Orthorhombic Mg2ZnSn3O6 from first principles

This crystal was derived from MgSnO2 (Cmc21; itself made from SnO by substitution) by replacing 33.3% of the Mg by Zn in an ordered pattern.

r2SCAN: meta-GGA DFT (our DFT code), gave the structure
G0W0@r2SCAN: many-body GW (VASP), at the r2SCAN geometry
PBEsol: plane-wave DFT (our DFT code), relaxed for itself

Computing times, on virtual CPUs of a shared AMD EPYC server
Method | k-points | One run
r2SCAN (our DFT code) | 6×6×6 | 2 min on 1 CPU
PBEsol (our DFT code) | 6×6×6 | 68 s on 1 CPU
TASK (GPAW) | 6×6×6 | not given
r2SCAN (our DFT code, second run) | 6×6×6 | 52 s on 1 CPU
HSE06 (our DFT code) | 3×3×3 | 63 s on 1 CPU
DD-r2SCANH (our DFT code) | 3×3×3 | 88 s on 1 CPU
G0W0@r2SCAN (VASP) | 2×2×2 | not given
evGW0@r2SCAN (VASP) | 2×2×2 | not given
One run is the wall time to compute the 12-atom cell from scratch, at fixed geometry with those k-points, plus any analysis of its bands, orbitals and charges, which differs between methods. One run of DD-r2SCANH (our DFT code) leaves out the run for its permittivity.

The G0W0@r2SCAN gap is rough, as its basis and k-mesh aren't fully converged.

Property | r2SCAN | G0W0@r2SCAN | PBEsol
Band gap (eV) | 2.13 | 2.95 | 1.59
Formation energy (eV/atom) | −1.811 | n/a | −1.693
Volume per atom (Å³) | 16.53 | n/a | 16.56
Mean static permittivity | 9.2 | n/a | 9.9
Bulk modulus (GPa) | n/a | n/a | 75
Harmonic-mean electron mass (m_e) | 0.301 | n/a | 0.298

In r2SCAN the gap is indirect. The self-consistent evGW0@r2SCAN in the program VASP gives a band gap of 3.13 eV.

At 0 K, r2SCAN finds no imaginary vibration at the zone centre. Its r2SCAN energy of mixing from MgSnO2 and ZnSnO2 in the I4mm structure is +7 meV/atom.

data_Mg2ZnSn3O6
_symmetry_space_group_name_H-M 'Fmm2'
_symmetry_Int_Tables_number 42
_cell_length_a 5.379
_cell_length_b 16.135
_cell_length_c 9.142
_cell_angle_alpha 90
_cell_angle_beta 90
_cell_angle_gamma 90
loop_
_atom_site_label
_atom_site_fract_x
_atom_site_fract_y
_atom_site_fract_z
O1 0.2495 0.0827 0.4926
O2 0.25 0.25 0.4926
Zn1 0 0 0.8986
Mg1 0 0.1671 0.4204
Sn1 0 0.1655 0.1019
Sn2 0 0 0.6011